Relaxed structures: Si2GeSn

The amount of Mg in strained Si2GeSn was varied, by putting it in place of one Sn atom in cells of 32 and 16 atoms. In each cell the atoms and the lattice normal to the strained plane relaxed.

Si2GeSn (P-4m2), under +2% of biaxial strain in the (001) plane, relaxed in AM05 (VASP):
{"group": "P-4m2", "cell": {"a": 4.156, "c": 5.733}, "sites": [["Ge", "1b", 0.5, 0.5, 0], ["Si", "2g", 0, 0.5, 0.2316], ["Sn", "1d", 0, 0, 0.5]]}

Mg substituting for Sn in Si2GeSn (P-4m2), under +2% of biaxial strain in the (001) plane, 12.5% Mg, spin-polarized, relaxed in PBEsol (GPAW):
{"group": "I-42m", "cell": {"a": 11.756, "c": 11.464}, "sites": [["Ge", "16j", 0.001, 0.2506, 0.2477], ["Mg", "2b", 0, 0, 0.5], ["Si", "8i", 0.1232, 0.1232, 0.3612], ["Si", "8i", 0.1259, 0.1259, 0.8672], ["Si", "16j", 0.1234, 0.3735, 0.6331], ["Sn", "2a", 0, 0, 0], ["Sn", "4c", 0, 0.5, 0], ["Sn", "8i", 0.2469, 0.2469, 0.4987]]}

Mg substituting for Sn in Si2GeSn (P-4m2), under +2% of biaxial strain in the (001) plane, 12.5% Mg, spin-polarized, relaxed in AM05 (VASP):
{"group": "I-42m", "cell": {"a": 11.756, "c": 11.54}, "sites": [["Ge", "16j", 0.0011, 0.2506, 0.2476], ["Mg", "2b", 0, 0, 0.5], ["Si", "8i", 0.1228, 0.1228, 0.3607], ["Si", "8i", 0.1261, 0.1261, 0.867], ["Si", "16j", 0.1233, 0.3735, 0.6334], ["Sn", "2a", 0, 0, 0], ["Sn", "4c", 0, 0.5, 0], ["Sn", "8i", 0.2465, 0.2465, 0.4987]]}

Mg substituting for Sn in Si2GeSn (P-4m2), under +2% of biaxial strain in the (001) plane, 25% Mg, spin-polarized, relaxed in PBEsol (GPAW):
{"group": "I-4m2", "cell": {"a": 8.313, "c": 11.483}, "sites": [["Ge", "8h", 0.2496, 0.2504, 0.25], ["Mg", "2a", 0, 0, 0], ["Si", "8i", 0, 0.2475, 0.8629], ["Si", "8i", 0, 0.2515, 0.3673], ["Sn", "2b", 0, 0, 0.5], ["Sn", "4f", 0, 0.5, 0.5041]]}

Mg substituting for Sn in Si2GeSn (P-4m2), under +2% of biaxial strain in the (001) plane, 25% Mg, spin-polarized, relaxed in AM05 (VASP):
{"group": "I-4m2", "cell": {"a": 8.313, "c": 11.562}, "sites": [["Ge", "8h", 0.2497, 0.2503, 0.25], ["Mg", "2a", 0, 0, 0], ["Si", "8i", 0, 0.2471, 0.8625], ["Si", "8i", 0, 0.2515, 0.3669], ["Sn", "2b", 0, 0, 0.5], ["Sn", "4f", 0, 0.5, 0.5041]]}
